Relaxed structures: GaSb3SeTe5

A uniaxial stress strained GaSb3SeTe5 along [010]. Positive strain is tensile. Indices refer to the conventional cell of the ordered crystal (Imm2). The atoms and the rest of the lattice relaxed, so that the only stress is the imposed one.

GaSb3SeTe5 (Imm2), relaxed in PBEsol (VASP):
{"group": "Imm2", "cell": {"a": 4.272, "b": 6.128, "c": 21.951}, "sites": [["Ga", "2b", 0, 0.5, 0.8993], ["Sb", "2b", 0, 0.5, 0.0958], ["Sb", "2b", 0, 0.5, 0.3083], ["Sb", "2b", 0, 0.5, 0.6976], ["Se", "2b", 0, 0.5, 0.4983], ["Te", "2a", 0, 0, 0.101], ["Te", "2a", 0, 0, 0.3058], ["Te", "2a", 0, 0, 0.496], ["Te", "2a", 0, 0, 0.6966], ["Te", "2a", 0, 0, 0.9013]]}

GaSb3SeTe5 (Imm2), -1% uniaxial strain along [010], relaxed in PBEsol (VASP):
{"group": "Imm2", "cell": {"a": 4.286, "b": 6.066, "c": 21.952}, "sites": [["Ga", "2b", 0, 0.5, 0.8993], ["Sb", "2b", 0, 0.5, 0.0961], ["Sb", "2b", 0, 0.5, 0.3083], ["Sb", "2b", 0, 0.5, 0.6976], ["Se", "2b", 0, 0.5, 0.498], ["Te", "2a", 0, 0, 0.1011], ["Te", "2a", 0, 0, 0.3053], ["Te", "2a", 0, 0, 0.4963], ["Te", "2a", 0, 0, 0.6969], ["Te", "2a", 0, 0, 0.9012]]}

GaSb3SeTe5 (Imm2), +1% uniaxial strain along [010], relaxed in PBEsol (VASP):
{"group": "Imm2", "cell": {"a": 4.257, "b": 6.189, "c": 21.951}, "sites": [["Ga", "2b", 0, 0.5, 0.8994], ["Sb", "2b", 0, 0.5, 0.0956], ["Sb", "2b", 0, 0.5, 0.3082], ["Sb", "2b", 0, 0.5, 0.6976], ["Se", "2b", 0, 0.5, 0.4985], ["Te", "2a", 0, 0, 0.1008], ["Te", "2a", 0, 0, 0.3062], ["Te", "2a", 0, 0, 0.4958], ["Te", "2a", 0, 0, 0.6964], ["Te", "2a", 0, 0, 0.9015]]}

GaSb3SeTe5 (Imm2), +2% uniaxial strain along [010], relaxed in PBEsol (VASP):
{"group": "Imm2", "cell": {"a": 4.241, "b": 6.25, "c": 21.943}, "sites": [["Ga", "2b", 0, 0.5, 0.8995], ["Sb", "2b", 0, 0.5, 0.0953], ["Sb", "2b", 0, 0.5, 0.3081], ["Sb", "2b", 0, 0.5, 0.6975], ["Se", "2b", 0, 0.5, 0.4988], ["Te", "2a", 0, 0, 0.1006], ["Te", "2a", 0, 0, 0.3067], ["Te", "2a", 0, 0, 0.4956], ["Te", "2a", 0, 0, 0.6963], ["Te", "2a", 0, 0, 0.9017]]}

GaSb3SeTe5 (Imm2), +2% uniaxial strain along [010], other dimensions held, relaxed in PBEsol (VASP):
{"group": "Imm2", "cell": {"a": 4.272, "b": 6.25, "c": 21.951}, "sites": [["Ga", "2b", 0, 0.5, 0.8993], ["Sb", "2b", 0, 0.5, 0.0955], ["Sb", "2b", 0, 0.5, 0.3083], ["Sb", "2b", 0, 0.5, 0.6974], ["Se", "2b", 0, 0.5, 0.4986], ["Te", "2a", 0, 0, 0.1007], ["Te", "2a", 0, 0, 0.3063], ["Te", "2a", 0, 0, 0.496], ["Te", "2a", 0, 0, 0.6962], ["Te", "2a", 0, 0, 0.9016]]}
